Relaxed structures: Ti2TaRh3

One point defect at a time was put into Ti2TaRh3: Ti-on-Rh antisite (next to 4 Rh and 8 Ti); Ta-on-Rh antisite (next to 4 Rh, 4 Ta and 4 Ti). The perfect cell has 24 atoms. Its lattice was held, and the atoms relaxed.

A neutral Ti-on-Rh antisite (next to 4 Rh and 8 Ti) in Ti2TaRh3 (P4/mmm), 24-atom cell, relaxed in r2SCAN (VASP):
{"group": "I4/mmm", "cell": {"a": 5.851, "c": 21.081}, "sites": [["Rh", "2a", 0, 0, 0], ["Rh", "4c", 0, 0.5, 0], ["Rh", "4e", 0, 0, 0.1611], ["Rh", "4e", 0, 0, 0.3457], ["Rh", "8g", 0, 0.5, 0.1594], ["Ta", "8f", 0.25, 0.25, 0.25], ["Ti", "2b", 0, 0, 0.5], ["Ti", "16m", 0.248, 0.248, 0.0814]]}

A neutral Ti-on-Rh antisite (next to 4 Rh and 8 Ti) in Ti2TaRh3 (P4/mmm), 24-atom cell, relaxed in PBEsol (VASP):
{"group": "I4/mmm", "cell": {"a": 5.799, "c": 20.995}, "sites": [["Rh", "2a", 0, 0, 0], ["Rh", "4c", 0, 0.5, 0], ["Rh", "4e", 0, 0, 0.1606], ["Rh", "4e", 0, 0, 0.3447], ["Rh", "8g", 0, 0.5, 0.1596], ["Ta", "8f", 0.25, 0.25, 0.25], ["Ti", "2b", 0, 0, 0.5], ["Ti", "16m", 0.2482, 0.2482, 0.0809]]}

A neutral Ta-on-Rh antisite (next to 4 Rh, 4 Ta and 4 Ti) in Ti2TaRh3 (P4/mmm), 24-atom cell, relaxed in r2SCAN (VASP):
{"group": "I4mm", "cell": {"a": 5.851, "c": 21.081}, "sites": [["Rh", "2a", 0, 0, 0.0075], ["Rh", "2a", 0, 0, 0.1544], ["Rh", "2a", 0, 0, 0.4935], ["Rh", "2a", 0, 0, 0.6633], ["Rh", "2a", 0, 0, 0.8373], ["Rh", "4b", 0, 0.5, 0.0016], ["Rh", "4b", 0, 0.5, 0.1583], ["Rh", "4b", 0, 0.5, 0.3416], ["Ta", "2a", 0, 0, 0.3403], ["Ta", "8c", 0.2478, 0.2478, 0.2492], ["Ti", "8c", 0.2444, 0.2444, 0.5808], ["Ti", "8c", 0.2446, 0.2446, 0.9202]]}

A neutral Ta-on-Rh antisite (next to 4 Rh, 4 Ta and 4 Ti) in Ti2TaRh3 (P4/mmm), 24-atom cell, relaxed in PBEsol (VASP):
{"group": "I4mm", "cell": {"a": 5.799, "c": 20.995}, "sites": [["Rh", "2a", 0, 0, 0.0059], ["Rh", "2a", 0, 0, 0.1558], ["Rh", "2a", 0, 0, 0.4944], ["Rh", "2a", 0, 0, 0.6625], ["Rh", "2a", 0, 0, 0.8378], ["Rh", "4b", 0, 0.5, 0.0011], ["Rh", "4b", 0, 0.5, 0.1589], ["Rh", "4b", 0, 0.5, 0.3411], ["Ta", "2a", 0, 0, 0.3405], ["Ta", "8c", 0.249, 0.249, 0.2492], ["Ti", "8c", 0.2452, 0.2452, 0.9204], ["Ti", "8c", 0.2455, 0.2455, 0.5806]]}
